Relaxed structures: FeCo5Al4

In FeCo5Al4 at 5 GPa, every Fe atom was replaced by Mn, Ni or Ru. Each began in the structure of FeCo5Al4, and the atoms and the lattice relaxed at 5 GPa within its symmetry.

MnCo5Al4 (P4/mmm), at 5 GPa, spin-polarized, relaxed in PBEsol (VASP):
{"group": "P4/mmm", "cell": {"a": 2.803, "c": 13.967}, "sites": [["Al", "2g", 0, 0, 0.1981], ["Al", "2g", 0, 0, 0.3995], ["Co", "1d", 0.5, 0.5, 0.5], ["Co", "2h", 0.5, 0.5, 0.0973], ["Co", "2h", 0.5, 0.5, 0.2997], ["Mn", "1a", 0, 0, 0]]}

NiCo5Al4 (P4/mmm), at 5 GPa, spin-polarized, relaxed in PBEsol (VASP):
{"group": "P4/mmm", "cell": {"a": 2.802, "c": 13.823}, "sites": [["Al", "2g", 0, 0, 0.1951], ["Al", "2g", 0, 0, 0.3985], ["Co", "1d", 0.5, 0.5, 0.5], ["Co", "2h", 0.5, 0.5, 0.0946], ["Co", "2h", 0.5, 0.5, 0.2979], ["Ni", "1a", 0, 0, 0]]}

RuCo5Al4 (P4/mmm), at 5 GPa, spin-polarized, relaxed in PBEsol (VASP):
{"group": "P4/mmm", "cell": {"a": 2.75, "c": 14.701}, "sites": [["Al", "2g", 0, 0, 0.208], ["Al", "2g", 0, 0, 0.4027], ["Co", "1d", 0.5, 0.5, 0.5], ["Co", "2h", 0.5, 0.5, 0.1095], ["Co", "2h", 0.5, 0.5, 0.3061], ["Ru", "1a", 0, 0, 0]]}
